Relaxed structures: GaBNP

Biaxial strain was applied to GaBNP in the (0001) plane. Positive strain is tensile. Indices refer to the conventional cell of the ordered crystal (P-6m2). The atoms and the rest of the lattice relaxed, so that the only stress is the imposed one.

GaBNP (P-6m2), unstable to distortion according to a learned potential, relaxed in PBE+D3(BJ) (VASP):
{"group": "P-6m2", "cell": {"a": 3.201, "c": 6.965}, "sites": [["B", "1b", 0, 0, 0.5], ["Ga", "1e", "2/3", "1/3", 0], ["N", "1a", 0, 0, 0], ["P", "1d", "1/3", "2/3", 0.5]]}

GaBNP (P-6m2), -1% biaxial strain in the (0001) plane, relaxed in PBE+D3(BJ) (VASP):
{"group": "P-6m2", "cell": {"a": 3.169, "c": 6.976}, "sites": [["B", "1b", 0, 0, 0.5], ["Ga", "1e", "2/3", "1/3", 0], ["N", "1a", 0, 0, 0], ["P", "1d", "1/3", "2/3", 0.5]]}

GaBNP (P-6m2), -0.5% biaxial strain in the (0001) plane, relaxed in PBE+D3(BJ) (VASP):
{"group": "P-6m2", "cell": {"a": 3.185, "c": 6.975}, "sites": [["B", "1b", 0, 0, 0.5], ["Ga", "1e", "2/3", "1/3", 0], ["N", "1a", 0, 0, 0], ["P", "1d", "1/3", "2/3", 0.5]]}

GaBNP (P-6m2), +0.5% biaxial strain in the (0001) plane, relaxed in PBE+D3(BJ) (VASP):
{"group": "P-6m2", "cell": {"a": 3.217, "c": 6.947}, "sites": [["B", "1b", 0, 0, 0.5], ["Ga", "1e", "2/3", "1/3", 0], ["N", "1a", 0, 0, 0], ["P", "1d", "1/3", "2/3", 0.5]]}

GaBNP (P-6m2), +1% biaxial strain in the (0001) plane, relaxed in PBE+D3(BJ) (VASP):
{"group": "P-6m2", "cell": {"a": 3.233, "c": 6.952}, "sites": [["B", "1b", 0, 0, 0.5], ["Ga", "1e", "2/3", "1/3", 0], ["N", "1a", 0, 0, 0], ["P", "1d", "1/3", "2/3", 0.5]]}

GaBNP (P-6m2), +1% biaxial strain in the (0001) plane, other dimensions held, relaxed in PBE+D3(BJ) (VASP):
{"group": "P-6m2", "cell": {"a": 3.233, "c": 6.966}, "sites": [["B", "1b", 0, 0, 0.5], ["Ga", "1e", "2/3", "1/3", 0], ["N", "1a", 0, 0, 0], ["P", "1d", "1/3", "2/3", 0.5]]}
